Relaxed structures: Ag5Sn

Films of Ag5Sn were cut with (010) or (100) faces. Each has the bulk's composition, and bare surfaces. Indices refer to the conventional cell of the ordered crystal (C2/m). On the cubic axes of the simpler crystal in which Ag and Sn aren't told apart, (010) is of the type {110} and (100) is of the type {111}. The in-plane lattice was held at the bulk's, and all atoms relaxed.

The (010) surface of Ag5Sn (C2/m), 8.8 Å film, relaxed in r2SCAN:
12
Lattice="5.115 0.0081 0 -1.7042 4.825 0 0 0 20.3354" pbc="T T F"
Ag 0 0 6.619
Ag 1.705 2.417 6.675
Sn 2.558 0.004 7.747
Ag -0.852 2.413 7.967
Ag 0 0 9.481
Ag 1.705 2.417 9.581
Ag 2.558 0.004 10.755
Ag -0.852 2.413 10.855
Ag 0 0 12.369
Sn 1.705 2.417 12.588
Ag 2.558 0.004 13.661
Ag -0.852 2.413 13.717

The (010) surface of Ag5Sn (C2/m), 8.8 Å film, relaxed in PBEsol:
12
Lattice="5.0521 0 0 -1.6908 4.7745 0 0 0 20.3354" pbc="T T F"
Ag 0 0 6.652
Ag 1.681 2.387 6.691
Sn 2.526 0 7.807
Ag -0.845 2.387 7.984
Ag 0 0 9.492
Ag 1.681 2.387 9.563
Ag 2.526 0 10.773
Ag -0.845 2.387 10.843
Ag 0 0 12.352
Sn 1.681 2.387 12.528
Ag 2.526 0 13.644
Ag -0.845 2.387 13.683

The (100) surface of Ag5Sn (C2/m), 9.5 Å film, relaxed in r2SCAN:
24
Lattice="8.8705 0 0 0 5.115 0 0 0 20.1616" pbc="T T F"
Sn 0 1.665 6.368
Ag 2.965 1.713 6.486
Ag 5.906 1.713 6.486
Ag 1.497 4.245 6.482
Ag 4.435 4.234 6.501
Ag 7.373 4.245 6.482
Ag 0 3.36 8.842
Ag 1.461 0.84 8.871
Ag 7.409 0.84 8.871
Sn 4.435 0.859 8.901
Ag 2.932 3.403 8.895
Ag 5.939 3.403 8.895
Ag 1.503 2.547 11.267
Ag 7.367 2.547 11.267
Ag 4.435 2.591 11.32
Sn 0 5.091 11.26
Ag 2.974 5.11 11.29
Ag 5.897 5.11 11.29
Ag 0 1.716 13.66
Ag 2.938 1.705 13.68
Ag 5.932 1.705 13.68
Ag 1.471 4.237 13.675
Ag 7.4 4.237 13.675
Sn 4.435 4.286 13.793

The (100) surface of Ag5Sn (C2/m), 9.5 Å film, relaxed in PBEsol:
24
Lattice="8.7591 0 0 0 5.0521 0 0 0 20.1616" pbc="T T F"
Sn 0 1.636 6.4
Ag 2.929 1.679 6.524
Ag 5.83 1.679 6.524
Ag 1.476 4.186 6.533
Ag 7.283 4.186 6.533
Ag 4.38 4.174 6.551
Ag 1.441 0.828 8.887
Sn 4.38 0.839 8.908
Ag 7.318 0.828 8.887
Ag 0 3.32 8.866
Ag 2.892 3.355 8.907
Ag 5.867 3.355 8.907
Ag 1.487 2.522 11.254
Ag 7.272 2.522 11.254
Ag 4.38 2.557 11.296
Sn 0 5.038 11.253
Ag 2.938 5.049 11.275
Ag 5.821 5.049 11.275
Ag 0 1.704 13.61
Ag 2.903 1.692 13.629
Ag 5.856 1.692 13.629
Ag 1.45 4.199 13.638
Ag 7.309 4.199 13.638
Sn 4.38 4.242 13.762
